Relaxed structures: NbTi3Si2Ge2

In NbTi3Si2Ge2, one Si atom in 8 (site 1 of 2) was replaced by Cu or Ga. All runs used one cell of 32 atoms, in which the atoms and the lattice relaxed.

Cu substituting for Si (site 1 of 2) in NbTi3Si2Ge2 (Pm), 1 in 8, relaxed in PBE:
32
Lattice="7.3036 -4.475 0.0138 -7.3036 -4.475 0.0138 0 4.5023 -7.6609" pbc="T T T"
Ti -1.861 -2.433 -7.617
Ti 1.861 -2.433 -7.617
Ti -3.653 -0.197 -7.638
Ti 0 -0.237 -7.579
Ti 3.653 -0.197 -7.638
Ti 0 4.322 -7.598
Ge -3.651 -2.441 -5.769
Ge 3.651 -2.441 -5.769
Ge 0 2.036 -5.81
Ge 0 -2.444 -5.726
Si -5.455 -0.197 -5.742
Si -1.852 -0.213 -5.742
Si 1.852 -0.213 -5.742
Si 5.455 -0.197 -5.742
Ti 0 -4.738 -3.867
Ti 0 -0.171 -3.885
Nb -5.431 -2.454 -3.841
Nb 5.431 -2.454 -3.841
Ti -3.655 -0.215 -3.835
Ti 3.655 -0.215 -3.835
Nb -1.826 -2.451 -3.721
Nb 1.826 -2.451 -3.721
Ge -1.781 -4.842 -1.885
Ge 1.781 -4.842 -1.885
Si -3.676 -2.465 -1.874
Si 0 -2.476 -1.868
Si 3.676 -2.465 -1.874
Ge -1.781 -0.075 -1.904
Ge 1.781 -0.075 -1.904
Cu 0 -6.935 -1.847
Ti -1.828 -2.46 -0.085
Ti 1.828 -2.46 -0.085

Ga substituting for Si (site 1 of 2) in NbTi3Si2Ge2 (Pm), 1 in 8, relaxed in PBE:
32
Lattice="7.2808 -4.5674 -0.0006 -7.2808 -4.5674 -0.0006 0 4.5703 -7.6014" pbc="T T T"
Ti -3.64 -0.23 -7.551
Ti 0 -0.245 -7.559
Ti 3.64 -0.23 -7.551
Ti 0 4.352 -7.56
Ge -3.642 -2.513 -5.74
Ge 0 -2.514 -5.726
Ge 3.642 -2.513 -5.74
Si -5.467 -0.226 -5.707
Si -1.814 -0.232 -5.706
Si 1.814 -0.232 -5.706
Si 5.467 -0.226 -5.707
Ge 0 2.055 -5.75
Ti -3.641 -0.227 -3.857
Ti 3.641 -0.227 -3.857
Ti 0 -4.815 -3.842
Nb -5.421 -2.511 -3.795
Nb 5.421 -2.511 -3.795
Ti 0 -0.206 -3.842
Nb -1.819 -2.51 -3.737
Nb 1.819 -2.51 -3.737
Ga 0 -7.083 -1.861
Ge -1.83 -4.826 -1.895
Ge 1.83 -4.826 -1.895
Si -3.653 -2.521 -1.867
Si 0 -2.523 -1.868
Si 3.653 -2.521 -1.867
Ge -1.83 -0.205 -1.895
Ge 1.83 -0.205 -1.895
Ti -1.819 -2.516 -0.064
Ti 1.819 -2.516 -0.064
Ti -1.857 -7.084 -0.003
Ti 1.857 -7.084 -0.003
